Relaxed structures: Ge

In pure Ge, every Ge atom was replaced by Si or Sn. Each began in the structure of Ge, and the atoms and the lattice relaxed within its symmetry.

Ge (P43212), relaxed in RPBE (GPAW):
{"group": "P4_32_12", "cell": {"a": 6.066, "c": 7.262}, "sites": [["Ge", "4a", 0.0856, 0.0856, 0], ["Ge", "8b", 0.13, 0.6682, 0.9969]]}

Si (P43212), relaxed in PBE (VASP):
{"group": "P4_32_12", "cell": {"a": 5.676, "c": 6.839}, "sites": [["Si", "4a", 0.0809, 0.0809, 0], ["Si", "8b", 0.1283, 0.6649, 0.9905]]}

Si (P43212), relaxed in RPBE (GPAW):
{"group": "P4_32_12", "cell": {"a": 5.713, "c": 6.906}, "sites": [["Si", "4a", 0.0802, 0.0802, 0], ["Si", "8b", 0.1279, 0.6645, 0.9883]]}

Sn (P43212), relaxed in PBE (VASP):
{"group": "P4_32_12", "cell": {"a": 6.883, "c": 8.025}, "sites": [["Sn", "4a", 0.094, 0.094, 0], ["Sn", "8b", 0.1379, 0.6738, 0.0233]]}

Sn (P43212), relaxed in RPBE (GPAW):
{"group": "P4_32_12", "cell": {"a": 6.943, "c": 8.154}, "sites": [["Sn", "4a", 0.0922, 0.0922, 0], ["Sn", "8b", 0.1361, 0.6723, 0.0173]]}
